Relaxed structures: Mg6RhAg2

Films of Mg6RhAg2 were cut with (0001) or (10-10) faces. Each has the bulk's composition, and bare surfaces. Indices refer to the conventional cell of the ordered crystal (P-3m1). The in-plane lattice was held at the bulk's, and all atoms relaxed.

Mg6RhAg2 (P-3m1), relaxed in r2SCAN+SOC:
{"group": "P-3m1", "cell": {"a": 4.667, "c": 8.745}, "sites": [["Ag", "2d", "1/3", "2/3", 0.2295], ["Mg", "2c", 0, 0, 0.2996], ["Mg", "2d", "1/3", "2/3", 0.5568], ["Mg", "2d", "1/3", "2/3", 0.9125], ["Rh", "1a", 0, 0, 0]]}

The (0001) surface of Mg6RhAg2 (P-3m1), 8.7 Å film, relaxed in r2SCAN:
9
Lattice="4.6668 0 0 -2.3334 4.0416 0 0 0 20.7414" pbc="T T F"
Mg 0 2.694 6.645
Mg 0 0 7.847
Ag 2.333 1.347 8.152
Mg 0 2.694 9.693
Rh 0 0 10.371
Mg 2.333 1.347 11.049
Ag 0 2.694 12.59
Mg 0 0 12.895
Mg 2.333 1.347 14.096

The (0001) surface of Mg6RhAg2 (P-3m1), 8.7 Å film, relaxed in PBEsol:
9
Lattice="4.6463 0 0 -2.3231 4.0238 0 0 0 20.7414" pbc="T T F"
Mg 0 2.683 6.625
Mg 0 0 7.835
Ag 2.323 1.341 8.226
Mg 0 2.683 9.675
Rh 0 0 10.371
Mg 2.323 1.341 11.066
Ag 0 2.683 12.515
Mg 0 0 12.907
Mg 2.323 1.341 14.116

The (0001) surface of Mg6RhAg2 (P-3m1), 8.7 Å film, relaxed in r2SCAN+SOC:
9
Lattice="4.667 0 0 -2.3335 4.0418 0 0 0 20.7414" pbc="T T F"
Mg 0 2.695 6.645
Mg 0 0 7.845
Ag 2.334 1.347 8.158
Mg 0 2.695 9.691
Rh 0 0 10.371
Mg 2.334 1.347 11.051
Ag 0 2.695 12.583
Mg 0 0 12.896
Mg 2.334 1.347 14.097

The (10-10) surface of Mg6RhAg2 (P-3m1), 8.0 Å film, relaxed in r2SCAN:
18
Lattice="4.6668 0 0 0 8.7484 0 0 0 19.7069" pbc="T T F"
Mg 0 4.613 6.267
Ag 0 1.797 6.83
Mg 0 7.844 6.785
Mg 2.333 2.814 7.463
Mg 2.333 6.147 7.71
Rh 2.333 0.092 7.896
Mg 0 3.81 9.149
Mg 0 0.728 9.305
Ag 0 6.604 9.432
Ag 2.333 2.145 10.275
Mg 2.333 8.021 10.402
Mg 2.333 4.939 10.558
Rh 0 8.656 11.811
Mg 0 2.602 11.997
Mg 0 5.934 12.244
Mg 2.333 0.904 12.922
Ag 2.333 6.952 12.876
Mg 2.333 4.135 13.44

The (10-10) surface of Mg6RhAg2 (P-3m1), 8.0 Å film, relaxed in PBEsol:
18
Lattice="4.6463 0 0 0 8.7264 0 0 0 19.7069" pbc="T T F"
Mg 0 4.624 6.254
Mg 0 7.847 6.792
Ag 0 1.808 6.862
Mg 2.323 2.855 7.423
Mg 2.323 6.175 7.73
Rh 2.323 0.154 7.89
Mg 0 3.798 9.139
Mg 0 0.713 9.319
Ag 0 6.577 9.479
Ag 2.323 2.149 10.228
Mg 2.323 8.013 10.388
Mg 2.323 4.928 10.568
Rh 0 8.572 11.817
Mg 0 2.552 11.976
Mg 0 5.871 12.284
Ag 2.323 6.919 12.845
Mg 2.323 0.88 12.915
Mg 2.323 4.102 13.453

The (10-10) surface of Mg6RhAg2 (P-3m1), 8.0 Å film, relaxed in r2SCAN+SOC:
18
Lattice="4.667 0 0 0 8.7455 0 0 0 19.7069" pbc="T T F"
Mg 0 4.612 6.267
Ag 0 1.796 6.833
Mg 0 7.842 6.784
Mg 2.334 2.813 7.463
Mg 2.334 6.145 7.711
Rh 2.334 0.094 7.895
Mg 0 3.809 9.149
Mg 0 0.728 9.306
Ag 0 6.603 9.432
Ag 2.334 2.143 10.275
Mg 2.334 8.018 10.401
Mg 2.334 4.937 10.558
Rh 0 8.652 11.812
Mg 0 2.6 11.996
Mg 0 5.933 12.244
Mg 2.334 0.904 12.923
Ag 2.334 6.949 12.874
Mg 2.334 4.134 13.44
